Relaxed structures: LaInO3

Films of LaInO3 were cut with (10-10) or (11-20) faces. Each has the bulk's composition, and bare surfaces. Indices refer to the conventional cell of the ordered crystal (P63/mmc). The in-plane lattice was held at the bulk's, and all atoms relaxed.

The (10-10) surface of LaInO3 (P63/mmc), 13.2 Å film, relaxed in HSE06:
40
Lattice="3.8258 0 0 0 12.3226 0 0 0 25.1386" pbc="T T F"
O 0 1.096 6.54
O 0 5.065 6.54
In 0 3.081 6.836
La 1.913 0.021 7.603
La 1.913 6.14 7.603
O 1.913 3.081 7.805
O 1.913 9.242 7.823
O 0 7.095 8.663
In 0 9.242 8.678
O 0 11.389 8.663
O 1.913 0.988 9.783
O 1.913 5.174 9.783
In 1.913 3.081 9.94
La 0 6.206 10.898
O 0 9.242 10.905
La 0 12.278 10.898
O 0 3.081 10.965
O 1.913 7.172 12.022
In 1.913 9.242 11.965
O 1.913 11.312 12.022
O 0 1.011 13.116
O 0 5.15 13.116
In 0 3.081 13.173
La 1.913 0.045 14.241
O 1.913 3.081 14.234
La 1.913 6.117 14.241
O 1.913 9.242 14.174
In 0 9.242 15.199
O 0 7.149 15.356
O 0 11.335 15.356
O 1.913 0.934 16.475
In 1.913 3.081 16.46
O 1.913 5.227 16.475
O 0 3.081 17.316
O 0 9.242 17.334
La 0 6.183 17.536
La 0 12.301 17.536
In 1.913 9.242 18.302
O 1.913 7.258 18.599
O 1.913 11.226 18.599

The (10-10) surface of LaInO3 (P63/mmc), 13.2 Å film, relaxed in PBEsol:
40
Lattice="3.8227 0 0 0 12.2188 0 0 0 25.1386" pbc="T T F"
O 0 1.062 6.544
O 0 5.048 6.544
In 0 3.055 6.831
La 1.911 0.012 7.603
La 1.911 6.097 7.603
O 1.911 3.055 7.799
O 1.911 9.164 7.802
O 0 7.021 8.669
In 0 9.164 8.685
O 0 11.307 8.669
O 1.911 0.961 9.779
O 1.911 5.148 9.779
In 1.911 3.055 9.937
La 0 6.147 10.899
O 0 9.164 10.906
La 0 12.182 10.899
O 0 3.055 10.967
O 1.911 7.091 12.023
In 1.911 9.164 11.965
O 1.911 11.238 12.023
O 0 0.981 13.116
O 0 5.128 13.116
In 0 3.055 13.173
La 1.911 0.037 14.239
O 1.911 3.055 14.233
La 1.911 6.072 14.239
O 1.911 9.164 14.172
In 0 9.164 15.202
O 0 7.07 15.36
O 0 11.258 15.36
O 1.911 0.912 16.469
In 1.911 3.055 16.454
O 1.911 5.198 16.469
O 0 3.055 17.336
O 0 9.164 17.339
La 0 6.122 17.536
La 0 12.206 17.536
In 1.911 9.164 18.308
O 1.911 7.171 18.595
O 1.911 11.157 18.595

The (10-10) surface of LaInO3 (P63/mmc), 13.2 Å film, relaxed in r2SCAN:
40
Lattice="3.8366 0 0 0 12.3174 0 0 0 25.1386" pbc="T T F"
O 0 1.087 6.523
O 0 5.072 6.523
In 0 3.079 6.825
La 1.918 0.007 7.578
La 1.918 6.152 7.578
O 1.918 3.079 7.785
O 1.918 9.238 7.813
O 0 7.095 8.654
In 0 9.238 8.681
O 0 11.381 8.654
O 1.918 0.986 9.767
O 1.918 5.173 9.767
In 1.918 3.079 9.927
La 0 6.195 10.892
O 0 9.238 10.906
La 0 12.281 10.892
O 0 3.079 10.958
O 1.918 7.165 12.02
In 1.918 9.238 11.966
O 1.918 11.311 12.02
O 0 1.007 13.118
O 0 5.152 13.118
In 0 3.079 13.172
La 1.918 0.036 14.246
O 1.918 3.079 14.233
La 1.918 6.122 14.246
O 1.918 9.238 14.181
In 0 9.238 15.212
O 0 7.144 15.371
O 0 11.332 15.371
O 1.918 0.936 16.485
In 1.918 3.079 16.457
O 1.918 5.223 16.485
O 0 3.079 17.325
O 0 9.238 17.353
La 0 6.165 17.561
La 0 12.311 17.561
In 1.918 9.238 18.314
O 1.918 7.246 18.615
O 1.918 11.23 18.615

The (11-20) surface of LaInO3 (P63/mmc), 7.6 Å film, relaxed in HSE06:
40
Lattice="12.3226 0 0 0 6.6265 0 0 0 18.734" pbc="T T F"
O 7.25 1.216 6.52
O 11.234 1.216 6.52
O 1.088 5.41 6.52
O 5.073 5.41 6.52
O 3.081 3.18 6.609
La 0 3.313 6.621
La 6.161 3.313 6.621
O 9.242 3.446 6.609
In 9.242 1.383 6.788
In 3.081 5.244 6.788
La 0 0 8.287
La 6.161 0 8.287
In 3.081 2.135 8.381
O 0.953 2.214 8.388
O 5.208 2.214 8.388
O 7.114 4.413 8.388
O 11.369 4.413 8.388
In 9.242 4.491 8.381
O 9.242 0.033 8.509
O 3.081 6.594 8.509
O 3.081 3.281 10.225
O 9.242 3.346 10.225
O 7.114 1.1 10.346
O 11.369 1.1 10.346
O 0.953 5.527 10.346
O 5.208 5.527 10.346
In 9.242 1.178 10.354
La 0 3.313 10.447
La 6.161 3.313 10.447
In 3.081 5.449 10.354
In 3.081 1.93 11.946
In 9.242 4.696 11.946
La 0 0 12.113
La 6.161 0 12.113
O 9.242 0.133 12.125
O 3.081 6.493 12.125
O 1.088 2.097 12.214
O 5.073 2.097 12.214
O 7.25 4.53 12.214
O 11.234 4.53 12.214

The (11-20) surface of LaInO3 (P63/mmc), 7.6 Å film, relaxed in PBEsol:
40
Lattice="12.2188 0 0 0 6.6211 0 0 0 18.734" pbc="T T F"
O 7.166 1.216 6.526
O 11.162 1.216 6.526
O 1.057 5.405 6.526
O 5.052 5.405 6.526
O 3.055 3.164 6.578
La 0 3.311 6.612
La 6.109 3.311 6.612
O 9.164 3.457 6.578
In 9.164 1.388 6.802
In 3.055 5.233 6.802
La 0 0 8.302
La 6.109 0 8.302
In 3.055 2.142 8.375
O 0.929 2.216 8.391
O 5.18 2.216 8.391
O 7.038 4.405 8.391
O 11.29 4.405 8.391
In 9.164 4.479 8.375
O 9.164 0.025 8.512
O 3.055 6.596 8.512
O 3.055 3.286 10.222
O 9.164 3.335 10.222
O 7.038 1.094 10.343
O 11.29 1.094 10.343
O 0.929 5.527 10.343
O 5.18 5.527 10.343
In 9.164 1.169 10.359
La 0 3.311 10.432
La 6.109 3.311 10.432
In 3.055 5.452 10.359
In 3.055 1.923 11.932
In 9.164 4.698 11.932
La 0 0 12.122
La 6.109 0 12.122
O 9.164 0.147 12.156
O 1.057 2.095 12.208
O 5.052 2.095 12.208
O 7.166 4.526 12.208
O 11.162 4.526 12.208
O 3.055 6.474 12.156

The (11-20) surface of LaInO3 (P63/mmc), 7.6 Å film, relaxed in r2SCAN:
40
Lattice="12.3174 0 0 0 6.6452 0 0 0 18.734" pbc="T T F"
O 7.241 1.217 6.514
O 11.236 1.217 6.514
O 1.082 5.428 6.514
O 5.077 5.428 6.514
O 3.079 3.19 6.591
La 0 3.323 6.595
La 6.159 3.323 6.595
O 9.238 3.455 6.591
In 9.238 1.385 6.795
In 3.079 5.26 6.795
La 0 0 8.294
La 6.159 0 8.294
In 3.079 2.145 8.374
O 0.952 2.224 8.382
O 5.206 2.224 8.382
O 7.111 4.421 8.382
O 11.365 4.421 8.382
In 9.238 4.5 8.374
O 9.238 0.027 8.511
O 3.079 6.618 8.511
O 3.079 3.296 10.223
O 9.238 3.35 10.223
O 7.111 1.099 10.352
O 11.365 1.099 10.352
In 9.238 1.177 10.36
La 0 3.323 10.44
La 6.159 3.323 10.44
O 0.952 5.547 10.352
In 3.079 5.468 10.36
O 5.206 5.547 10.352
In 3.079 1.937 11.939
In 9.238 4.708 11.939
La 0 0 12.139
La 6.159 0 12.139
O 9.238 0.133 12.143
O 3.079 6.512 12.143
O 1.082 2.105 12.22
O 5.077 2.105 12.22
O 7.241 4.54 12.22
O 11.236 4.54 12.22
